Relaxed structures: Mo5CuAl2

In Mo5CuAl2, a fraction x of the Cu atoms was replaced by Rh. Every composition used one cell of 16 atoms with 2 of these sites, and the atoms and the lattice relaxed.

Mo5CuAl2 (P-4m2), relaxed in PBEsol (Quantum ESPRESSO):
{"group": "P-4m2", "cell": {"a": 4.849, "c": 4.986}, "sites": [["Al", "2g", 0, 0.5, 0.7672], ["Cu", "1a", 0, 0, 0], ["Mo", "1d", 0, 0, 0.5], ["Mo", "4k", 0.2475, 0.5, 0.264]]}

Mo10CuRhAl4 (I-42m), relaxed in PBEsol (Quantum ESPRESSO):
{"group": "I-42m", "cell": {"a": 6.862, "c": 9.982}, "sites": [["Al", "8i", 0.2494, 0.2494, 0.6165], ["Cu", "2b", 0, 0, 0.5], ["Mo", "4e", 0, 0, 0.2512], ["Mo", "16j", 0.1244, 0.3722, 0.3684], ["Rh", "2a", 0, 0, 0]]}

Mo5RhAl2 (P-4m2), relaxed in PBEsol (Quantum ESPRESSO):
{"group": "P-4m2", "cell": {"a": 4.871, "c": 4.968}, "sites": [["Al", "2g", 0, 0.5, 0.7641], ["Mo", "1d", 0, 0, 0.5], ["Mo", "4k", 0.2488, 0.5, 0.2603], ["Rh", "1a", 0, 0, 0]]}
